Tetragonal HgSnSe2 from first principles

HgSnSe2 was modelled from CdSnS2 (P4mm; itself made from SnO by substitution) by replacing Cd by Hg, then replacing S by Se.

rev-vdW-DF2: plane-wave DFT (VASP), gave the structure

Computing times, on virtual CPUs of a shared server
Method | k-points | One run
rev-vdW-DF2 (VASP) | 7×7×10 | 75 s on 1 CPU
One run is the wall time to compute the 4-atom cell from scratch, at fixed geometry with those k-points, plus any analysis of its bands, orbitals and charges, which differs between methods.

A machine-learned potential finds that this structure, once disturbed, distorts and gains at least 90 meV per atom. The density of states is a broadened average over interpolated bands, and can be 20% or more from the value at the Fermi level itself. The orbitals' densities at the program's own Fermi level add up to more than the rev-vdW-DF2 density of states. Two such values in three are over 10% too low, and some by half. The Fermi velocity is from interpolated bands, which at times puts it 10 to 20% too low.

The crystal is tetragonal (P4mm). Its primitive cell in POSCAR format:
HgSnSe2
1.0
5.3581 0 0
0 5.3581 0
0 0 3.8478
Se Hg Sn
2 1 1
Direct
0.5 0 0.9245
0 0.5 0.9245
0.5 0.5 0.8725
0 0 0.2786

At 0 K, rev-vdW-DF2 finds it unstable, with imaginary vibration at the zone centre (down to 30i cm⁻¹).

Property | rev-vdW-DF2
Formation energy (eV/atom) | −0.101
Volume per atom (Å³) | 27.62
Density of states at E_F (states/eV per atom) | 0.29
Highest phonon at Γ (cm⁻¹) | 195
Mean Fermi velocity (10⁵ m/s) | 6.7

It has no band gap in rev-vdW-DF2, and the states at the Fermi level are mainly Se p. With 9×9×13 k-points in place of 7×7×10, rev-vdW-DF2 gives a density of states at E_F of 0.33 states/eV per atom.